Relaxed structures: In4AsSb3

In In4AsSb3, every In atom was replaced by Al or Ga. Each began in the structure of In4AsSb3, and the atoms and the lattice relaxed within its symmetry.

In4AsSb3 (Amm2), relaxed in SCAN (VASP):
{"group": "Amm2", "cell": {"a": 4.543, "b": 9.086, "c": 12.827}, "sites": [["As", "2a", 0, 0, 0.8749], ["In", "2b", 0.5, 0, 0.5011], ["In", "2b", 0.5, 0, 0.9908], ["In", "4d", 0, 0.2403, 0.7542], ["Sb", "2a", 0, 0, 0.3746], ["Sb", "4e", 0.5, 0.2488, 0.1251]]}

Al4AsSb3 (Amm2), relaxed in SCAN (VASP):
{"group": "Amm2", "cell": {"a": 4.278, "b": 8.559, "c": 12.089}, "sites": [["Al", "2b", 0.5, 0, 0.4989], ["Al", "2b", 0.5, 0, 0.9916], ["Al", "4d", 0, 0.2374, 0.755], ["As", "2a", 0, 0, 0.8766], ["Sb", "2a", 0, 0, 0.3727], ["Sb", "4e", 0.5, 0.2497, 0.6251]]}
